Relaxed structures: FeCoB2

In FeCoB2, every B atom was replaced by C, Al or Ga. Each began in the structure of FeCoB2, and the atoms and the lattice relaxed within its symmetry.

FeCoB2 (Pmc21), spin-polarized, relaxed in PBE (GPAW):
{"group": "Pmc2_1", "cell": {"a": 3.009, "b": 3.954, "c": 5.315}, "sites": [["B", "2a", 0, 0.3642, 0.0343], ["B", "2b", 0.5, 0.1224, 0.9651], ["Co", "2a", 0, 0.129, 0.6783], ["Fe", "2b", 0.5, 0.3761, 0.3223]]}

FeCoC2 (Pmc21), held on the lattice of FeCoB2, spin-polarized, relaxed in PBE (GPAW) (doubtful):
{"group": "Pmc2_1", "cell": {"a": 3.009, "b": 3.954, "c": 5.315}, "sites": [["C", "2a", 0, 0.3589, 0.0511], ["C", "2b", 0.5, 0.1392, 0.9507], ["Co", "2a", 0, 0.2184, 0.7079], ["Fe", "2b", 0.5, 0.2817, 0.2903]]}
